Relaxed structures: Cs2AsBr5

One point defect at a time was put into Cs2AsBr5: Br vacancy (site 1 of 2); Br vacancy (site 2 of 2); Cs vacancy. The perfect cell has 32 atoms. Its lattice was held, and the atoms relaxed.

A neutral Br vacancy (site 1 of 2) in Cs2AsBr5 (I4mm), 32-atom cell, spin-polarized, relaxed in r2SCAN:
{"group": "I4mm", "cell": {"a": 11.429, "c": 19.743}, "sites": [["As", "2a", 0, 0, 0.3833], ["As", "2a", 0, 0, 0.882], ["As", "4b", 0, 0.5, 0.1324], ["Br", "2a", 0, 0, 0.0023], ["Br", "4b", 0, 0.5, 0.2525], ["Br", "8d", 0, 0.2323, 0.3799], ["Br", "8d", 0, 0.2329, 0.8737], ["Br", "8d", 0, 0.2665, 0.6234], ["Br", "8d", 0, 0.2669, 0.1248], ["Cs", "8c", 0.2471, 0.2471, 0.0001], ["Cs", "8c", 0.2472, 0.2472, 0.2512]]}

A neutral Br vacancy (site 1 of 2) in Cs2AsBr5 (I4mm), 32-atom cell, spin-polarized, relaxed in PBEsol:
{"group": "I4mm", "cell": {"a": 11.225, "c": 19.459}, "sites": [["As", "2a", 0, 0, 0.3812], ["As", "2a", 0, 0, 0.8823], ["As", "4b", 0, 0.5, 0.1327], ["Br", "2a", 0, 0, 0.0047], ["Br", "4b", 0, 0.5, 0.2549], ["Br", "8d", 0, 0.2343, 0.3799], ["Br", "8d", 0, 0.2348, 0.8734], ["Br", "8d", 0, 0.2646, 0.6232], ["Br", "8d", 0, 0.2648, 0.1245], ["Cs", "8c", 0.2469, 0.2469, 0.9998], ["Cs", "8c", 0.2471, 0.2471, 0.2509]]}

A neutral Br vacancy (site 2 of 2) in Cs2AsBr5 (I4mm), 32-atom cell, spin-polarized, relaxed in r2SCAN:
31
Lattice="8.0815 -8.0815 0 8.0815 8.0815 0 0 8.0815 9.8715" pbc="T T T"
Cs 8.144 -4.054 0.088
Cs 4.148 -0.06 0.086
Br 8.145 -0.063 0.129
Cs 12.136 -0.063 0.088
Cs 8.141 3.934 0.086
Br 5.987 -2.219 2.547
Br 2.217 2.092 2.523
Br 5.987 2.095 2.549
Br 10.3 2.094 2.547
Br 14.073 2.09 2.51
Br 5.99 5.865 2.523
Br 10.299 5.864 2.522
Br 10.299 -2.218 2.551
As 4.103 3.978 2.702
As 12.185 3.978 2.695
Cs 8.141 3.934 5.043
Cs 4.058 8.02 5.045
Cs 12.229 8.022 5.043
Cs 8.143 12.105 5.045
Br 4.102 3.979 5.072
Br 12.189 3.974 5.065
Br 6.261 6.138 7.464
Br 10.024 6.139 7.458
Br 6.26 9.903 7.466
Br 10.025 9.901 7.464
As 8.136 -0.055 7.625
Br 6.263 1.819 7.589
Br 10.016 1.819 7.581
Br 1.938 6.144 7.594
Br 14.344 6.147 7.581
As 8.143 8.02 7.627

A neutral Br vacancy (site 2 of 2) in Cs2AsBr5 (I4mm), 32-atom cell, spin-polarized, relaxed in PBEsol:
31
Lattice="7.9373 -7.9373 0 7.9373 7.9373 0 0 7.9373 9.7295" pbc="T T T"
Cs 7.998 -3.979 0.078
Cs 4.078 -0.06 0.08
Cs 11.916 -0.061 0.078
Cs 7.997 3.86 0.08
Br 7.998 -0.061 0.175
Br 5.896 -2.163 2.506
Br 10.099 -2.162 2.505
Br 2.161 2.04 2.482
Br 5.895 2.042 2.509
Br 10.101 2.041 2.506
Br 13.836 2.039 2.477
Br 5.897 5.777 2.482
Br 10.099 5.775 2.482
As 4.029 3.909 2.667
As 11.968 3.907 2.665
Br 4.026 3.911 5.044
Cs 7.998 3.862 4.964
Br 11.969 3.905 5.042
Cs 3.981 7.877 4.966
Cs 12.012 7.877 4.964
Cs 7.998 11.893 4.966
Br 6.133 6.013 7.35
Br 9.861 6.013 7.349
Br 9.861 9.741 7.35
Br 6.133 9.741 7.351
As 7.995 -0.058 7.476
Br 6.136 1.801 7.471
Br 9.856 1.801 7.472
Br 1.92 6.017 7.48
Br 14.074 6.018 7.472
As 7.997 7.877 7.523

A neutral Cs vacancy in Cs2AsBr5 (I4mm), 32-atom cell, relaxed in r2SCAN:
{"group": "Fmm2", "cell": {"a": 16.163, "b": 16.163, "c": 19.743}, "sites": [["As", "8c", 0, 0.2477, 0.8863], ["As", "8d", 0.2492, 0, 0.6354], ["Br", "8c", 0, 0.2482, 0.5062], ["Br", "8d", 0.2495, 0, 0.7548], ["Br", "16e", 0.1143, 0.1368, 0.8768], ["Br", "16e", 0.1165, 0.1333, 0.3747], ["Br", "16e", 0.1318, 0.117, 0.1248], ["Br", "16e", 0.1387, 0.114, 0.6214], ["Cs", "4a", 0, 0, 0.2501], ["Cs", "4a", 0, 0, 0.5019], ["Cs", "4a", 0, 0, 0.9987], ["Cs", "8b", 0.25, 0.25, 0.2497], ["Cs", "8b", 0.25, 0.25, 0.4998]]}

A neutral Cs vacancy in Cs2AsBr5 (I4mm), 32-atom cell, relaxed in PBEsol:
{"group": "Fmm2", "cell": {"a": 15.875, "b": 15.875, "c": 19.459}, "sites": [["As", "8c", 0, 0.2486, 0.8867], ["As", "8d", 0.2493, 0, 0.1356], ["Br", "8c", 0, 0.2474, 0.5087], ["Br", "8d", 0.2495, 0, 0.2571], ["Br", "16e", 0.1161, 0.136, 0.8768], ["Br", "16e", 0.1169, 0.1323, 0.3741], ["Br", "16e", 0.1302, 0.1175, 0.1245], ["Br", "16e", 0.1386, 0.1156, 0.6206], ["Cs", "4a", 0, 0, 0.2497], ["Cs", "4a", 0, 0, 0.5027], ["Cs", "4a", 0, 0, 0.9971], ["Cs", "8b", 0.25, 0.25, 0.2492], ["Cs", "8b", 0.25, 0.25, 0.4992]]}
